Relaxed structures: AgInTe2

Biaxial strain was applied to AgInTe2 in the (11-20) plane. Positive strain is tensile. The atoms and the rest of the lattice relaxed, so that the only stress is the imposed one.

AgInTe2 (R3m), relaxed in PBEsol (VASP):
{"group": "R3m", "cell": {"a": 4.365, "c": 19.334}, "sites": [["Ag", "3a", 0, 0, 0.6227], ["In", "3a", 0, 0, 0.366], ["Te", "3a", 0, 0, 0.1135], ["Te", "3a", 0, 0, 0.8978]]}

AgInTe2 (R3m), relaxed in AM05 (SIESTA):
{"group": "R3m", "cell": {"a": 4.42, "c": 19.318}, "sites": [["Ag", "3a", 0, 0, 0.3768], ["In", "3a", 0, 0, 0.634], ["Te", "3a", 0, 0, 0.1019], ["Te", "3a", 0, 0, 0.8872]]}

AgInTe2 (R3m), -0.8% biaxial strain in the (11-20) plane, relaxed in PBEsol (VASP):
{"group": "Cm", "cell": {"a": 7.499, "b": 4.413, "c": 6.866, "beta": 111.35}, "sites": [["Ag", "2a", 0.1228, 0.5, 0.8681], ["In", "2a", 0.3648, 0, 0.0976], ["Te", "2a", 0.1108, 0, 0.3411], ["Te", "2a", 0.4017, 0.5, 0.6931]]}

AgInTe2 (R3m), -0.8% biaxial strain in the (11-20) plane, relaxed in AM05 (SIESTA):
{"group": "Cm", "cell": {"a": 7.595, "b": 4.467, "c": 6.871, "beta": 111.62}, "sites": [["Ag", "2a", 0.1227, 0.5, 0.8694], ["In", "2a", 0.3652, 0, 0.0977], ["Te", "2a", 0.1111, 0, 0.3391], ["Te", "2a", 0.401, 0.5, 0.6938]]}

AgInTe2 (R3m), -1.6% biaxial strain in the (11-20) plane, relaxed in PBEsol (VASP):
{"group": "Cm", "cell": {"a": 7.438, "b": 4.458, "c": 6.811, "beta": 111.35}, "sites": [["Ag", "2a", 0.1221, 0.5, 0.8679], ["In", "2a", 0.3644, 0, 0.0974], ["Te", "2a", 0.1095, 0, 0.3417], ["Te", "2a", 0.4041, 0.5, 0.6929]]}

AgInTe2 (R3m), -1.6% biaxial strain in the (11-20) plane, relaxed in AM05 (SIESTA):
{"group": "Cm", "cell": {"a": 7.534, "b": 4.514, "c": 6.815, "beta": 111.62}, "sites": [["Ag", "2a", 0.1222, 0.5, 0.8692], ["In", "2a", 0.3645, 0, 0.0975], ["Te", "2a", 0.1094, 0, 0.3394], ["Te", "2a", 0.4038, 0.5, 0.6939]]}

AgInTe2 (R3m), -2.4% biaxial strain in the (11-20) plane, relaxed in PBEsol (VASP):
{"group": "Cm", "cell": {"a": 7.378, "b": 4.504, "c": 6.755, "beta": 111.35}, "sites": [["Ag", "2a", 0.1211, 0.5, 0.8675], ["In", "2a", 0.3643, 0, 0.0973], ["Te", "2a", 0.1087, 0, 0.3422], ["Te", "2a", 0.406, 0.5, 0.6929]]}

AgInTe2 (R3m), -2.4% biaxial strain in the (11-20) plane, relaxed in AM05 (SIESTA):
{"group": "Cm", "cell": {"a": 7.472, "b": 4.558, "c": 6.76, "beta": 111.62}, "sites": [["Ag", "2a", 0.1212, 0.5, 0.8687], ["In", "2a", 0.3645, 0, 0.0975], ["Te", "2a", 0.1086, 0, 0.3402], ["Te", "2a", 0.4057, 0.5, 0.6936]]}

AgInTe2 (R3m), -2.4% biaxial strain in the (11-20) plane, other dimensions held, relaxed in PBEsol (VASP):
{"group": "Cm", "cell": {"a": 7.378, "b": 4.364, "c": 6.755, "beta": 111.35}, "sites": [["Ag", "2a", 0.1235, 0.5, 0.8711], ["In", "2a", 0.3644, 0, 0.0965], ["Te", "2a", 0.1117, 0, 0.344], ["Te", "2a", 0.4003, 0.5, 0.6885]]}

AgInTe2 (R3m), -2.4% biaxial strain in the (11-20) plane, other dimensions held, relaxed in AM05 (SIESTA):
{"group": "Cm", "cell": {"a": 7.472, "b": 4.42, "c": 6.76, "beta": 111.62}, "sites": [["Ag", "2a", 0.1235, 0.5, 0.8721], ["In", "2a", 0.3648, 0, 0.0965], ["Te", "2a", 0.1118, 0, 0.342], ["Te", "2a", 0.3999, 0.5, 0.6895]]}
